Relaxed structures: TiTaC2

Films of TiTaC2 with (110) faces were cut to different thicknesses. Each has the bulk's composition, and bare surfaces. Indices refer to the conventional cell of the ordered crystal (P4/mmm). On the cubic axes of the simpler crystal in which Ti and Ta aren't told apart, (110) is of the type {100}. The in-plane lattice was held at the bulk's, and all atoms relaxed.

The (110) surface of TiTaC2 (P4/mmm), 13.3 Å film, relaxed in PBE:
24
Lattice="4.3999 0 0 0 4.4164 0 0 0 24.0499" pbc="T T F"
C 0 0 6.454
C 2.2 2.208 6.471
Ti 2.2 0 6.609
Ta 0 2.208 6.615
Ta 0 0 8.731
C 2.2 0 8.696
C 0 2.208 8.688
Ti 2.2 2.208 8.75
C 0 0 10.93
Ti 2.2 0 10.922
Ta 0 2.208 10.897
C 2.2 2.208 10.921
C 2.2 0 13.129
C 0 2.208 13.12
Ti 2.2 2.208 13.128
Ta 0 0 13.153
Ti 2.2 0 15.3
Ta 0 2.208 15.319
C 0 0 15.362
C 2.2 2.208 15.354
Ta 0 0 17.435
Ti 2.2 2.208 17.441
C 2.2 0 17.579
C 0 2.208 17.596
